La2CuO2 (I4/mmm)

La2CuO2 was built from La2ZnO2 (I4/mmm) by replacing Zn by Cu.

Method
Structure relaxed by r2SCAN in our DFT code. Relaxed separately: the hybrid HSE06 (our DFT code).

Computing times, on virtual CPUs of a shared AMD EPYC server
Method | k-points | One run
r2SCAN (our DFT code) | 9×9×9 | 38 s on 1 CPU
mBEEF (VASP) | 9×9×9 | not given
HSE06 (our DFT code) | 7×7×7 | 31 s on 4 CPUs
One run is the wall time to compute the 5-atom cell from scratch, at fixed geometry with those k-points, plus any analysis of its bands, orbitals and charges, which differs between methods.

The plasma energy is the unscreened one, from the bands' slopes on the Fermi surface, which was sampled on a fine grid of its own, and not on the k-mesh. It is not the plasmon's energy, which is shifted by transitions between bands. Among metals that have been measured, Drude fits to optical data mostly come within 10% of such values for simple and noble metals. They are up to about 40% lower for transition metals and their compounds, and lower still for strongly correlated ones. The mean over directions is a root mean square, and can be far from the value in any one direction: here the values in the basal plane and along c differ by a factor of up to 7.2. In so anisotropic a metal, the value for the direction that conducts least is rough, and can be off twofold or more. The product ρλ of resistivity and mean free path follows from the Fermi surface alone, which was sampled on a fine grid of its own, and not on the k-mesh. It assumes one mean free path λ for all electrons, and gives neither ρ nor λ by itself. The smaller it is, the less resistivity a thin film's or wire's surfaces add. As a guide to real films it is rough: among metals that have been measured, fits to resistivity against thickness match it for some, and are larger for most, at times tenfold. The mean over directions is a harmonic one, and can be far from the value in any one direction: here the values in the basal plane and along c differ more than tenfold. HSE06 tends to make a metal's bands too wide and its moments too large, so a GGA is often nearer to measurement.

Structure
The crystal is tetragonal (I4/mmm). Its primitive cell in JSON:
{"lattice_angstrom": [[0.0, -4.0859, 0.0], [-4.0859, 0.0, 0.0], [2.043, -2.043, -6.3676]], "species": ["O", "O", "Cu", "La", "La"], "fractional": [[0.75, 0.75, 0.5], [0.25, 0.25, 0.5], [0.0, 0.0, 0.0], [0.3451, 0.6549, 0.3098], [0.6549, 0.3451, 0.6902]]}

Stability
At 0 K, PBEsol in our DFT code finds no imaginary vibration at the zone centre.

Properties
Method | Formation energy (eV/atom) | Volume per atom (Å³) | Drude plasma energy (mean over directions), in eV | Resistivity times mean free path, ρλ (mean over directions), in 10⁻¹⁶ Ω m²
r2SCAN | −2.403 | 21.26 | 2.97 | 26.4
HSE06 | −2.345 | 21.58 | n/a | n/a

It has no band gap in r2SCAN. It has none in HSE06 either.